Relaxed structures: SnGe

The amount of P in SnGe was varied, by putting it in place of one Ge atom in cells of 36, 16 and 8 atoms. In each cell the atoms and the lattice relaxed.

SnGe (P63mc), relaxed in optB86b-vdW (VASP):
{"group": "P6_3mc", "cell": {"a": 4.369, "c": 7.16}, "sites": [["Ge", "2b", "1/3", "2/3", 0.5622], ["Sn", "2b", "1/3", "2/3", 0.9378]]}

SnGe (P63mc), relaxed in r2SCAN+rVV10 (our DFT code):
{"group": "P6_3mc", "cell": {"a": 4.302, "c": 7.087}, "sites": [["Ge", "2b", "1/3", "2/3", 0.563], ["Sn", "2b", "1/3", "2/3", 0.937]]}

P substituting for Ge in SnGe (P63mc), 5.56% P, relaxed in r2SCAN (our DFT code):
{"group": "R3m", "cell": {"a": 13.006, "c": 21.247}, "sites": [["Ge", "3a", 0, 0, 0.2013], ["Ge", "3a", 0, 0, 0.5353], ["Ge", "9b", 0.2213, 0.1106, 0.0336], ["Ge", "9b", 0.2214, 0.1107, 0.3684], ["Ge", "9b", 0.2218, 0.4436, 0.3698], ["Ge", "18c", 0.0014, 0.3343, 0.868], ["P", "3a", 0, 0, 0.869], ["Sn", "3a", 0, 0, 0.0759], ["Sn", "3a", 0, 0, 0.4102], ["Sn", "3a", 0, 0, 0.7442], ["Sn", "9b", 0.2211, 0.1106, 0.5772], ["Sn", "9b", 0.2214, 0.1107, 0.2432], ["Sn", "9b", 0.222, 0.4441, 0.5747], ["Sn", "18c", 0.0006, 0.3347, 0.7426]]}

P substituting for Ge in SnGe (P63mc), 5.56% P, relaxed in PBE (our DFT code):
{"group": "R3m", "cell": {"a": 13.185, "c": 21.505}, "sites": [["Ge", "3a", 0, 0, 0.2017], ["Ge", "3a", 0, 0, 0.5354], ["Ge", "9b", 0.221, 0.1105, 0.0336], ["Ge", "9b", 0.2214, 0.1107, 0.3684], ["Ge", "9b", 0.2218, 0.4435, 0.37], ["Ge", "18c", 0.0014, 0.3343, 0.868], ["P", "3a", 0, 0, 0.8687], ["Sn", "3a", 0, 0, 0.0762], ["Sn", "3a", 0, 0, 0.4102], ["Sn", "3a", 0, 0, 0.7442], ["Sn", "9b", 0.221, 0.1105, 0.5772], ["Sn", "9b", 0.2215, 0.1108, 0.2431], ["Sn", "9b", 0.2218, 0.1109, 0.9077], ["Sn", "18c", 0.0007, 0.3348, 0.7426]]}

P substituting for Ge in SnGe (P63mc), 5.56% P, relaxed in r2SCAN+rVV10 (our DFT code):
{"group": "R3m", "cell": {"a": 12.947, "c": 21.161}, "sites": [["Ge", "3a", 0, 0, 0.2011], ["Ge", "3a", 0, 0, 0.5354], ["Ge", "9b", 0.2213, 0.1107, 0.0335], ["Ge", "9b", 0.2214, 0.1107, 0.3683], ["Ge", "9b", 0.2218, 0.4437, 0.3699], ["Ge", "18c", 0.0014, 0.3343, 0.8679], ["P", "3a", 0, 0, 0.8691], ["Sn", "3a", 0, 0, 0.0758], ["Sn", "3a", 0, 0, 0.4103], ["Sn", "3a", 0, 0, 0.7444], ["Sn", "9b", 0.2211, 0.1105, 0.5773], ["Sn", "9b", 0.2213, 0.1107, 0.2432], ["Sn", "9b", 0.222, 0.4439, 0.5746], ["Sn", "18c", 0.0006, 0.3347, 0.7426]]}

P substituting for Ge in SnGe (P63mc), 12.5% P, relaxed in r2SCAN (our DFT code):
16
Lattice="-3.7538 7.0776 2.1769 3.7621 7.0776 -2.1624 -7.4934 -0.0089 -4.3003" pbc="T T T"
Sn -4.988 3.966 -4.3
Ge -4.994 6.614 -4.31
Sn -2.504 7.512 -4.302
Sn -4.986 11.084 -4.297
Sn -1.225 3.963 -2.156
Ge -1.218 6.62 -2.151
Sn 1.262 7.549 -2.153
Ge -6.251 3.105 -2.142
P -8.744 6.636 -2.126
Sn -6.232 7.512 -2.15
Ge -6.242 10.182 -2.138
Sn -1.251 11.041 -2.132
Ge -2.505 3.138 0.001
Ge -5.012 6.62 0.039
Sn -2.504 7.486 0.003
Ge -2.489 10.143 0.028

P substituting for Ge in SnGe (P63mc), 12.5% P, relaxed in PBE (our DFT code):
16
Lattice="-3.8013 7.169 2.2031 3.8085 7.169 -2.1904 -7.5956 -0.0077 -4.369" pbc="T T T"
Sn -5.06 4.024 -4.371
Ge -5.063 6.709 -4.376
Sn -2.529 7.612 -4.372
Sn -5.058 11.227 -4.366
Ge -6.332 3.153 -2.184
Sn -1.243 4.007 -2.191
P -8.862 6.719 -2.169
Ge -1.233 6.702 -2.184
Sn -6.326 7.612 -2.18
Sn 1.277 7.649 -2.181
Ge -6.331 10.322 -2.175
Sn -1.273 11.176 -2.165
Ge -2.539 3.183 -0.004
Ge -5.08 6.702 0.037
Sn -2.533 7.575 0.006
Ge -2.522 10.272 0.025

P substituting for Ge in SnGe (P63mc), 12.5% P, relaxed in r2SCAN+rVV10 (our DFT code):
16
Lattice="-3.7374 7.047 2.1682 3.7464 7.047 -2.1526 -7.4592 -0.0096 -4.2782" pbc="T T T"
Sn -4.963 3.945 -4.276
Ge -4.971 6.582 -4.29
Sn -2.494 7.48 -4.279
Sn -4.963 11.038 -4.275
Ge -6.224 3.091 -2.13
Sn -1.217 3.945 -2.146
P -8.703 6.61 -2.111
Ge -1.211 6.59 -2.141
Sn -6.201 7.48 -2.14
Sn 1.257 7.52 -2.143
Ge -6.211 10.137 -2.127
Sn -1.245 10.992 -2.119
Ge -2.494 3.127 0.002
Ge -4.991 6.59 0.041
Sn -2.493 7.451 0.003
Ge -2.477 10.096 0.03

P substituting for Ge in SnGe (P63mc), 25% P, relaxed in r2SCAN (our DFT code):
8
Lattice="3.7979 0 -2.1927 0 0 4.3855 0 -13.701 0" pbc="T T T"
Sn 2.532 -9.919 0
Ge 2.532 -7.245 0
Sn 2.532 -2.953 0
P 2.532 -0.393 0
Sn 1.266 -13.419 2.193
Ge 1.266 -10.75 2.193
Sn 1.266 -6.403 2.193
Ge 1.266 -3.723 2.193

P substituting for Ge in SnGe (P63mc), 25% P, relaxed in PBE (our DFT code):
8
Lattice="3.8461 0 -2.2205 0 0 4.4411 0 -13.8685 0" pbc="T T T"
Sn 2.564 -10.04 0
Ge 2.564 -7.329 0
Sn 2.564 -2.985 0
P 2.564 -0.401 0
Sn 1.282 -13.594 2.221
Ge 1.282 -10.881 2.221
Sn 1.282 -6.48 2.221
Ge 1.282 -3.765 2.221

P substituting for Ge in SnGe (P63mc), 25% P, relaxed in optB86b-vdW (VASP):
8
Lattice="3.8304 0 -2.2115 0 0 4.4229 0 -13.7835 0" pbc="T T T"
Sn 2.554 -9.983 0
Ge 2.554 -7.285 0
Sn 2.554 -2.966 0
P 2.554 -0.39 0
Sn 1.277 -13.515 2.211
Ge 1.277 -10.818 2.211
Sn 1.277 -6.44 2.211
Ge 1.277 -3.737 2.211

P substituting for Ge in SnGe (P63mc), 25% P, relaxed in r2SCAN+rVV10 (our DFT code):
8
Lattice="3.7825 0 -2.1838 0 0 4.3676 0 -13.6294 0" pbc="T T T"
Sn 2.522 -9.87 0
Ge 2.522 -7.207 0
Sn 2.522 -2.938 0
P 2.522 -0.387 0
Sn 1.261 -13.35 2.184
Ge 1.261 -10.695 2.184
Sn 1.261 -6.37 2.184
Ge 1.261 -3.701 2.184
